Relaxed structures: UWB4

One point defect at a time was put into UWB4: B vacancy (site 1 of 3); U-on-W antisite. The perfect cell has 24 atoms. In each cell the atoms and the lattice relaxed.

A neutral B vacancy (site 1 of 3) in UWB4 (Cmmm), 24-atom cell, spin-polarized, relaxed in PBEsol:
23
Lattice="3.6973 -4.7305 3.4987 3.6884 4.7236 3.4987 -3.6884 -4.7236 3.4987" pbc="T T T"
B -0.074 -0.878 1.749
B 1.653 1.544 1.749
W 1.353 -0.039 3.414
W 2.361 -4.727 3.497
U 0.027 -2.828 3.465
U 3.715 1.895 3.533
W -2.335 -4.763 3.583
B 2.018 -6.259 5.248
B 0.887 -4.67 5.248
B -0.798 -4.556 5.248
B 3.698 -3.843 5.248
B 2.051 -3.204 5.248
B 1.664 -1.516 5.248
B 0.012 -0.902 5.248
B 2.807 -0.016 5.248
B 4.553 -0.032 5.248
B 1.646 1.473 5.248
U -0.005 -6.607 6.977
W 2.361 -4.727 6.999
U 3.684 -1.884 7.018
B 2.041 -6.246 8.747
B 3.692 -3.873 8.747
B 2.007 -3.316 8.747

A neutral U-on-W antisite in UWB4 (Cmmm), 24-atom cell, spin-polarized, relaxed in PBEsol:
{"group": "Imm2", "cell": {"a": 7.378, "b": 9.329, "c": 7.291}, "sites": [["B", "4c", 0.2232, 0.5, 0.1085], ["B", "4c", 0.2458, 0.5, 0.8743], ["B", "8e", 0.2311, 0.3341, 0.28], ["B", "8e", 0.2433, 0.4053, 0.5018], ["B", "8e", 0.2466, 0.1563, 0.2272], ["U", "2a", 0, 0, 0.7864], ["U", "4d", 0, 0.1853, 0.5222], ["U", "4d", 0, 0.2984, 0.9973], ["W", "2a", 0, 0, 0.1696], ["W", "2b", 0, 0.5, 0.323], ["W", "2b", 0, 0.5, 0.6803]]}
